Orthorhombic In2Al2PSb2As from first principles

In2Al2PSb2As was modelled from In2Al2PAs3 (Cmm2; itself made from InAs by substitution) by replacing 66.7% of the As by Sb in an ordered pattern.

We optimised the atoms and lattice with plane-wave HSE06 in VASP, keeping the symmetry. We then ran G0W0@r2SCAN (VASP) on the result. For comparison we relaxed it with r2SCAN (VASP).

Computing times, on virtual CPUs of a shared Intel Xeon server
Method | k-points | One run
HSE06 (VASP) | 2×2×2 | not given
r2SCAN (VASP) | 4×4×4 | not given
TASK (GPAW) | 4×4×4 | 5.3 min on 2 CPUs
G0W0@r2SCAN (VASP) | 3×3×3 | not given
evGW0@PBEsol (VASP) | 2×2×2 | not given
One run is the wall time to compute the 8-atom cell from scratch, at fixed geometry with those k-points, plus any analysis of its bands, orbitals and charges, which differs between methods. Semilocal runs correct the energies, forces and stresses of HSE06 (VASP) for a coarse k-mesh, and a single run's time leaves them out.

The G0W0@r2SCAN gap is rough, as its basis and k-mesh aren't fully converged. Spin-orbit coupling is left out of the properties listed below, though the crystal holds Sb. The formation energy's elemental references include orthorhombic P. The HSE06 k-mesh is coarse, which can put its gap about 0.1 eV off.

The crystal is orthorhombic (Cmm2). Its primitive cell in POSCAR format:
In2Al2PSb2As
1.0
0.0491 -6.0542 0
6.0543 -0.0311 0
0 0 6.0823
Al P As Sb In
2 1 1 2 2
Direct
0.756 0.244 0.2286
0.244 0.756 0.2286
0 0 0.017
0.5 0.5 0.0201
0 0.5 0.4803
0.5 0 0.4803
0.753 0.753 0.7725
0.247 0.247 0.7725

Property | HSE06 | G0W0@r2SCAN | r2SCAN
Band gap (eV) | 0.90 | 1.00 | 0.61
Formation energy (eV/atom) | −0.328 | n/a | −0.332
Volume per atom (Å³) | 27.87 | n/a | 27.98
Bulk modulus (GPa) | 60 | n/a | 59

In HSE06 the gap is direct; the valence edge is mainly Sb p. The self-consistent evGW0@PBEsol in the program VASP gives a band gap of 0.76 eV. PBEsol in the program VASP disagrees on the band gap, giving 0.24 eV.

At 0 K, PBEsol in the program VASP finds no imaginary vibration at the zone centre. Its HSE06 energy of mixing from In2Al2PAs3 and In2Al2PSb3 in the Cmm2 structure is +18 meV/atom.